Relaxed structures: Li2ZnSiS2Te2

In Li2ZnSiS2Te2, every Zn atom was replaced by Mg or Cd. Each began in the structure of Li2ZnSiS2Te2, and the atoms and the lattice relaxed within its symmetry.

Li2ZnSiS2Te2 (C2), relaxed in PBEsol (GPAW):
{"group": "C2", "cell": {"a": 12.987, "b": 5.645, "c": 5.417, "beta": 112.48}, "sites": [["Li", "4c", 0.2474, 0.9856, 0.3288], ["S", "4c", 0.1053, 0.2442, 0.3606], ["Si", "2b", 0, 0.0368, 0.5], ["Te", "4c", 0.1313, 0.7702, 0.8564], ["Zn", "2a", 0, 0.4895, 0]]}

Li2ZnSiS2Te2 (C2), relaxed in SG4 (VASP):
{"group": "C2", "cell": {"a": 12.909, "b": 5.644, "c": 5.386, "beta": 112.38}, "sites": [["Li", "4c", 0.247, 0.9841, 0.3317], ["S", "4c", 0.1057, 0.2438, 0.3607], ["Si", "2b", 0, 0.038, 0.5], ["Te", "4c", 0.1325, 0.7711, 0.8558], ["Zn", "2a", 0, 0.49, 0]]}

Li2ZnSiS2Te2 (C2), relaxed in WC (SIESTA):
{"group": "C2", "cell": {"a": 12.989, "b": 5.688, "c": 5.436, "beta": 112.37}, "sites": [["Li", "4c", 0.2476, 0.9832, 0.3315], ["S", "4c", 0.1064, 0.2439, 0.3599], ["Si", "2b", 0, 0.0376, 0.5], ["Te", "4c", 0.1332, 0.7721, 0.8558], ["Zn", "2a", 0, 0.49, 0]]}

Li2MgSiS2Te2 (C2), relaxed in SG4 (VASP):
{"group": "C2", "cell": {"a": 12.717, "b": 5.809, "c": 5.657, "beta": 113.6}, "sites": [["Li", "4c", 0.2468, 0.9841, 0.3211], ["Mg", "2a", 0, 0.4798, 0], ["S", "4c", 0.1096, 0.2368, 0.376], ["Si", "2b", 0, 0.0371, 0.5], ["Te", "4c", 0.1362, 0.7836, 0.85]]}

Li2MgSiS2Te2 (C2), relaxed in r2SCAN (GPAW):
{"group": "C2", "cell": {"a": 12.943, "b": 5.853, "c": 5.712, "beta": 113.76}, "sites": [["Li", "4c", 0.248, 0.9903, 0.3158], ["Mg", "2a", 0, 0.4745, 0], ["S", "4c", 0.1086, 0.2354, 0.3789], ["Si", "2b", 0, 0.0349, 0.5], ["Te", "4c", 0.1318, 0.7826, 0.8507]]}

Li2MgSiS2Te2 (C2), relaxed in HSE06 (VASP):
{"group": "C2", "cell": {"a": 12.868, "b": 5.828, "c": 5.707, "beta": 113.82}, "sites": [["Li", "4c", 0.248, 0.9906, 0.3155], ["Mg", "2a", 0, 0.4736, 0], ["S", "4c", 0.1091, 0.2351, 0.3801], ["Si", "2b", 0, 0.0352, 0.5], ["Te", "4c", 0.1321, 0.7829, 0.851]]}

Li2MgSiS2Te2 (C2), relaxed in WC (SIESTA):
{"group": "C2", "cell": {"a": 12.8, "b": 5.848, "c": 5.715, "beta": 113.45}, "sites": [["Li", "4c", 0.247, 0.9825, 0.3203], ["Mg", "2a", 0, 0.4809, 0], ["S", "4c", 0.1103, 0.2372, 0.3752], ["Si", "2b", 0, 0.0366, 0.5], ["Te", "4c", 0.1365, 0.7845, 0.8494]]}

Li2CdSiS2Te2 (C2), relaxed in SG4 (VASP):
{"group": "C2", "cell": {"a": 12.771, "b": 5.835, "c": 5.679, "beta": 113.7}, "sites": [["Cd", "2a", 0, 0.4989, 0], ["Li", "4c", 0.2469, 0.9784, 0.322], ["S", "4c", 0.1105, 0.2309, 0.3778], ["Si", "2b", 0, 0.0373, 0.5], ["Te", "4c", 0.1387, 0.7855, 0.8463]]}

Li2CdSiS2Te2 (C2), relaxed in r2SCAN (GPAW):
{"group": "C2", "cell": {"a": 12.962, "b": 5.891, "c": 5.754, "beta": 113.95}, "sites": [["Cd", "2a", 0, 0.4919, 0], ["Li", "4c", 0.248, 0.9853, 0.3163], ["S", "4c", 0.1102, 0.2292, 0.383], ["Si", "2b", 0, 0.035, 0.5], ["Te", "4c", 0.1345, 0.7851, 0.8473]]}

Li2CdSiS2Te2 (C2), relaxed in HSE06 (VASP):
{"group": "C2", "cell": {"a": 12.892, "b": 5.878, "c": 5.771, "beta": 114.08}, "sites": [["Cd", "2a", 0, 0.4903, 0], ["Li", "4c", 0.2479, 0.9857, 0.3152], ["S", "4c", 0.1109, 0.2285, 0.3852], ["Si", "2b", 0, 0.0352, 0.5], ["Te", "4c", 0.135, 0.7861, 0.8471]]}

Li2CdSiS2Te2 (C2), relaxed in WC (SIESTA):
{"group": "C2", "cell": {"a": 12.846, "b": 5.863, "c": 5.707, "beta": 113.49}, "sites": [["Cd", "2a", 0, 0.4982, 0], ["Li", "4c", 0.2476, 0.9775, 0.3223], ["S", "4c", 0.1108, 0.2323, 0.375], ["Si", "2b", 0, 0.0371, 0.5], ["Te", "4c", 0.1387, 0.7856, 0.8467]]}

Li2CdSiS2Te2 (C2), held on the lattice of Li2ZnSiS2Te2, relaxed in PBEsol (GPAW):
{"group": "C2", "cell": {"a": 12.987, "b": 5.645, "c": 5.417, "beta": 112.48}, "sites": [["Cd", "2a", 0, 0.5107, 0], ["Li", "4c", 0.2459, 0.9729, 0.3328], ["S", "4c", 0.1091, 0.2334, 0.3689], ["Si", "2b", 0, 0.0367, 0.5], ["Te", "4c", 0.1405, 0.783, 0.8453]]}

Li2CdSiS2Te2 (C2), held on the lattice of Li2ZnSiS2Te2, relaxed in SG4 (VASP):
{"group": "C2", "cell": {"a": 12.908, "b": 5.643, "c": 5.386, "beta": 112.38}, "sites": [["Cd", "2a", 0, 0.5147, 0], ["Li", "4c", 0.2452, 0.9692, 0.3363], ["S", "4c", 0.1092, 0.2327, 0.3676], ["Si", "2b", 0, 0.0383, 0.5], ["Te", "4c", 0.1426, 0.7846, 0.8433]]}

Li2CdSiS2Te2 (C2), held on the lattice of Li2ZnSiS2Te2, relaxed in r2SCAN (GPAW):
{"group": "C2", "cell": {"a": 13.109, "b": 5.681, "c": 5.471, "beta": 112.87}, "sites": [["Cd", "2a", 0, 0.501, 0], ["Li", "4c", 0.2475, 0.9816, 0.3274], ["S", "4c", 0.1099, 0.2307, 0.378], ["Si", "2b", 0, 0.0344, 0.5], ["Te", "4c", 0.1373, 0.783, 0.8486]]}

Li2CdSiS2Te2 (C2), held on the lattice of Li2ZnSiS2Te2, relaxed in HSE06 (VASP):
{"group": "C2", "cell": {"a": 13.033, "b": 5.679, "c": 5.503, "beta": 113.07}, "sites": [["Cd", "2a", 0, 0.498, 0], ["Li", "4c", 0.2477, 0.9828, 0.3253], ["S", "4c", 0.1107, 0.2298, 0.3811], ["Si", "2b", 0, 0.0344, 0.5], ["Te", "4c", 0.1375, 0.7842, 0.849]]}

Li2CdSiS2Te2 (C2), held on the lattice of Li2ZnSiS2Te2, relaxed in WC (SIESTA):
{"group": "C2", "cell": {"a": 12.989, "b": 5.689, "c": 5.435, "beta": 112.38}, "sites": [["Cd", "2a", 0, 0.5121, 0], ["Li", "4c", 0.2464, 0.9699, 0.3352], ["S", "4c", 0.1096, 0.2333, 0.3657], ["Si", "2b", 0, 0.0383, 0.5], ["Te", "4c", 0.142, 0.7846, 0.8445]]}
